Relaxed structures: MgCuVO4

In MgCuVO4, a fraction x of the Cu atoms was replaced by Li. Every composition used one cell of 14 atoms with 2 of these sites, and the atoms and the lattice relaxed.

MgCuVO4 (Cmcm), relaxed in MS0 (VASP):
{"group": "Cmcm", "cell": {"a": 5.739, "b": 8.628, "c": 6.227}, "sites": [["Cu", "4c", 0, 0.3447, 0.75], ["Mg", "4a", 0, 0, 0], ["O", "8f", 0, 0.2403, 0.0272], ["O", "8g", 0.2462, 0.0231, 0.75], ["V", "4c", 0, 0.3566, 0.25]]}

MgCuVO4 (Cmcm), relaxed in r2SCAN+D3(BJ)-ATM (our DFT code):
{"group": "Cmcm", "cell": {"a": 5.68, "b": 8.602, "c": 6.226}, "sites": [["Cu", "4c", 0, 0.3371, 0.75], ["Mg", "4a", 0, 0, 0], ["O", "8f", 0, 0.2407, 0.0295], ["O", "8g", 0.2475, 0.0229, 0.75], ["V", "4c", 0, 0.3561, 0.25]]}

Mg2LiCuV2O8 (Amm2), relaxed in PBEsol (our DFT code):
{"group": "Amm2", "cell": {"a": 6.215, "b": 5.661, "c": 8.585}, "sites": [["Cu", "2b", 0.5, 0, 0.341], ["Li", "2a", 0, 0, 0.6618], ["Mg", "4c", 0.2501, 0, 0.9986], ["O", "4c", 0.2215, 0, 0.2406], ["O", "4c", 0.2784, 0, 0.7568], ["O", "4d", 0, 0.2455, 0.4803], ["O", "4e", 0.5, 0.2478, 0.022], ["V", "2a", 0, 0, 0.3562], ["V", "2b", 0.5, 0, 0.6445]]}

Mg2LiCuV2O8 (Amm2), relaxed in MS0 (VASP):
{"group": "Amm2", "cell": {"a": 6.21, "b": 5.692, "c": 8.601}, "sites": [["Cu", "2b", 0.5, 0, 0.3444], ["Li", "2a", 0, 0, 0.6616], ["Mg", "4c", 0.2496, 0, 0.9982], ["O", "4c", 0.2219, 0, 0.2385], ["O", "4c", 0.2757, 0, 0.7571], ["O", "4d", 0, 0.2453, 0.4809], ["O", "4e", 0.5, 0.2463, 0.0222], ["V", "2a", 0, 0, 0.3561], ["V", "2b", 0.5, 0, 0.6442]]}

Mg2LiCuV2O8 (Amm2), relaxed in r2SCAN+D3(BJ)-ATM (our DFT code):
{"group": "Amm2", "cell": {"a": 6.211, "b": 5.641, "c": 8.576}, "sites": [["Cu", "2b", 0.5, 0, 0.3361], ["Li", "2a", 0, 0, 0.6623], ["Mg", "4c", 0.2497, 0, 0.9988], ["O", "4c", 0.2196, 0, 0.2395], ["O", "4c", 0.2783, 0, 0.7578], ["O", "4d", 0, 0.2456, 0.4808], ["O", "4e", 0.5, 0.2482, 0.0229], ["V", "2a", 0, 0, 0.3562], ["V", "2b", 0.5, 0, 0.6457]]}

MgLiVO4 (Cmcm), relaxed in MS0 (VASP):
{"group": "Cmcm", "cell": {"a": 5.64, "b": 8.569, "c": 6.193}, "sites": [["Li", "4c", 0, 0.3378, 0.75], ["Mg", "4a", 0, 0, 0], ["O", "8f", 0, 0.2409, 0.0266], ["O", "8g", 0.2448, 0.482, 0.25], ["V", "4c", 0, 0.3553, 0.25]]}

MgLiVO4 (Cmcm), relaxed in r2SCAN+D3(BJ)-ATM (our DFT code):
{"group": "Cmcm", "cell": {"a": 5.606, "b": 8.543, "c": 6.192}, "sites": [["Li", "4c", 0, 0.3378, 0.75], ["Mg", "4a", 0, 0, 0], ["O", "8f", 0, 0.241, 0.0289], ["O", "8g", 0.2449, 0.4808, 0.25], ["V", "4c", 0, 0.3546, 0.25]]}
